Ba2CeWS6 (P4/mmm)

Ba2CeWS6 was modelled from Ba2CeMoO6 (P4/mmm; itself made from BaCeO3 by substitution) by replacing O by S, then replacing Mo by W.

Structure relaxed by PBEsol in the program VASP. Relaxed separately: the machine-learned potential PET-OMat-S.

Computing times, on virtual CPUs of a shared server
Method | k-points | One run
PBEsol (VASP) | 7×7×3 | 7.5 min on 4 CPUs
r2SCAN+rVV10 (VASP) | 7×7×3 | 9.8 min on 2 CPUs
PET-OMat-S | n/a | under 1 s on 1 CPU
One run is the wall time to compute the 10-atom cell from scratch, at fixed geometry with those k-points, plus any analysis of its bands, orbitals and charges, which differs between methods.

A machine-learned potential finds that this structure, once disturbed, distorts and gains at least 92 meV per atom. The density of states is a broadened average over interpolated bands, and can be 20% or more from the value at the Fermi level itself. The formation energy's elemental references include the S8 molecule.

The crystal is tetragonal (P4/mmm). Its primitive cell in fractional coordinates:
a, b, c = 4.992, 4.992, 9.984 Å; α, β, γ = 90°, 90°, 90°
S 0.5 0 0
S 0 0.5 0
S 0 0 0.2363
S 0.5 0 0.5
S 0 0.5 0.5
S 0 0 0.7637
W 0 0 0
Ba 0.5 0.5 0.2417
Ba 0.5 0.5 0.7583
Ce 0 0 0.5

Method | Formation energy (eV/atom) | Volume per atom (Å³) | Bulk modulus (GPa) | Density of states at E_F (states/eV per atom)
PBEsol | −1.388 | 24.88 | n/a | 0.48
PET-OMat-S | −1.367 | 26.13 | 61 | n/a

It has no band gap in PBEsol, and the states at the Fermi level are mainly W d. With 9×9×4 k-points in place of 7×7×3, PBEsol gives a density of states at E_F of 0.44 states/eV per atom.

At 0 K, PET-OMat-S finds it unstable, with imaginary vibration at the zone centre (down to 111i cm⁻¹).